Relaxed structures: Sn4GeSi7

One point defect at a time was put into Sn4GeSi7: Si vacancy (site 2 of 7); Sn vacancy (site 4 of 4). The perfect cell has 36 atoms. Its lattice was held, and the atoms relaxed.

Sn4GeSi7 (Cm), relaxed in r2SCAN:
{"group": "Cm", "cell": {"a": 18.012, "b": 4.103, "c": 8.27, "beta": 103.2}, "sites": [["Ge", "2a", 0.1761, 0, 0.5674], ["Si", "2a", 0.0909, 0, 0.2964], ["Si", "2a", 0.1716, 0, 0.1073], ["Si", "2a", 0.2453, 0.5, 0.1443], ["Si", "2a", 0.2523, 0.5, 0.6055], ["Si", "2a", 0.3308, 0.5, 0.4103], ["Si", "2a", 0.4047, 0, 0.4455], ["Si", "2a", 0.414, 0, 0.9625], ["Sn", "2a", 0.0017, 0.5, 0.2553], ["Sn", "2a", 0.0955, 0, 0.7977], ["Sn", "2a", 0.3262, 0.5, 0.9179], ["Sn", "2a", 0.4914, 0, 0.74]]}

Sn4GeSi7 (started in Cm), relaxed in PBEsol (doubtful: it relaxed to a cell whose proportions differ from the given one's by over 8%):
36
Lattice="1.8895 -4.0853 -8.0432 8.9729 2.0401 0.0008 -1.8872 -8.1655 8.0412" pbc="T T T"
Sn 8.751 -2.045 -6.42
Sn 1.56 -6.127 -5.949
Si 5.582 -4.085 -4.869
Ge 6.879 -6.127 -4.559
Ge 6.879 -2.043 -4.558
Si 2.556 -6.127 -3.579
Si 2.556 -2.043 -3.578
Si 3.81 -8.168 -3.299
Si 3.809 -4.085 -3.298
Si 7.906 -6.127 -2.384
Si 7.906 -2.044 -2.384
Sn 9.429 -4.085 -2.054
Sn 9.428 -0.002 -2.054
Si 4.849 -8.169 -1.166
Si 4.848 -4.085 -1.165
Si 4.848 -0.001 -1.164
Si 6.1 -6.127 -0.869
Si 6.099 -2.043 -0.868
Si 1.478 -10.21 0.298
Si 1.478 -6.126 0.298
Si 1.477 -2.043 0.299
Sn 2.979 -8.168 0.66
Sn 2.978 -4.084 0.66
Sn 2.978 -0.001 0.661
Sn 6.863 -6.127 1.622
Sn 6.863 -2.043 1.623
Sn -0.328 -10.208 2.092
Sn -0.329 -6.125 2.093
Si 3.694 -8.167 3.173
Si 3.693 -4.083 3.173
Ge 4.991 -6.125 3.484
Si 0.668 -6.125 4.464
Si 1.921 -8.167 4.744
Si 6.018 -6.125 5.658
Sn 7.54 -4.084 5.988
Si 4.211 -6.125 7.174
